Crystal record: Ba2SrV6O15 (C2)

The starting structure is that of BaTi2O5 (C2), with Ti replaced by V, and the Ba on one of its sites replaced by Sr.

VASP relaxed the atoms and the lattice in PBE+U, with PBE PAW potentials (O, V_pv, Sr_sv, Ba_sv_GW), a 520 eV cutoff, Gaussian smearing of 0.05 eV, U = 3.25 eV on V d and 6×6×3 k-points along the computed cell's own vectors. r2SCAN was run once at that geometry, with no U, from the same starting spins. The spins are collinear and spin–orbit coupling is left out, so no moment has an orbital part. An atom's moment is the part within a sphere round it, so the atoms' moments needn't add up to the cell's. In a test, such moments on V to Ni lay typically 0.2 to 0.4 μB from measured ordered moments. In a test, a search of spin orders like the one below ended with antiparallel spins for three in four known antiferromagnets, and with parallel ones for seven in eight ferromagnets.

Computing times, on virtual CPUs of a shared Intel Xeon server
Method | k-points | Work | Runs | Total CPU time
PBE+U (VASP) | 6×6×3 | 1 cell of 24 atoms, relaxed | 7 | 19 h
r2SCAN (VASP) | 6×6×3 | 1 cell of 24 atoms, fixed geometry | 1 | 7.3 h
A total includes any relaxation, mostly from another method's geometry, and further runs for band edges, spin states, other properties or references, whose cells and meshes can differ.

The PBE+U formation energy is against the pure elements, each relaxed by the same method but with no U on V. It includes the fitted corrections of Wang et al. (2021) that the Materials Project uses: −0.687 eV for each O and −1.700 eV for each V. In a test on known compounds, such values lay typically 0.05 eV per atom from measured enthalpies, and over 0.18 in one case of ten. It doesn't show whether the crystal is stable against other compounds.

The crystal is monoclinic (C2). Its 24-atom cell in fractional coordinates:
a, b, c = 4.013, 8.76, 9.107 Å; α, β, γ = 103.74°, 90°, 103.24°
O 0.2168 0.4151 0.8683
O 0.7504 0.4745 0.3998
O 0.3417 0.6589 0.3451
O 0.1652 0.3109 0.1824
O 0.0168 0 0
O 0.6828 0.3411 0.6549
O 0.8543 0.6891 0.8176
O 0.8017 0.5849 0.1317
O 0.5632 0.0804 0.2169
O 0.9659 0.8984 0.3039
O 0.4828 0.9196 0.7831
O 0.1288 0.2243 0.4345
O 0.2759 0.5255 0.6002
O 0.9046 0.7757 0.5655
O 0.0675 0.1016 0.6961
V 0.0032 0.0877 0.2236
V 0.172 0.321 0.6781
V 0.851 0.679 0.3219
V 0.2322 0.4336 0.3694
V 0.9156 0.9123 0.7764
V 0.7985 0.5664 0.6306
Sr 0.4959 0 0.5
Ba 0.373 0.7472 0.0255
Ba 0.6258 0.2528 0.9745

Spin moments in μB, in the same order of atoms:
PBE+U: 0.07 −0.01 0.01 0.05 0.00 −0.01 −0.05 −0.07 −0.06 0.01 0.06 −0.01 0.01 0.01 −0.01 1.00 −1.00 1.00 −1.00 −1.00 1.00 0.00 0.00 0.00
r2SCAN: 0.08 −0.02 0.01 0.06 0.00 −0.01 −0.07 −0.08 −0.07 0.01 0.07 −0.01 0.02 0.01 −0.01 0.96 −0.94 0.94 −0.96 −0.96 0.96 0.00 0.00 0.00

Net spin moment of the 24-atom cell: PBE+U gives 0.00 μB, r2SCAN gives 0.00 μB
Formation energy: PBE+U gives −2.754 eV/atom
Volume: PBE+U gives 12.59 Å³ per atom

In PBE+U the state given has antiparallel spins that cancel, and a gap at the computed k-points. Its spins started with sizes of 3 μB on V. The crystal was first relaxed from a start with parallel spins, and two other patterns of signs were then tried at that geometry. The lower lay 6 meV per atom of V below the first state, so it was relaxed in its turn and is the one given. The first had parallel spins, with a net moment of 6.00 μB for this cell. So small a difference leaves the true order open. The relaxation kept the symmetry of the atoms and their starting spins. Any distortions of under 0.02 Å were then averaged out.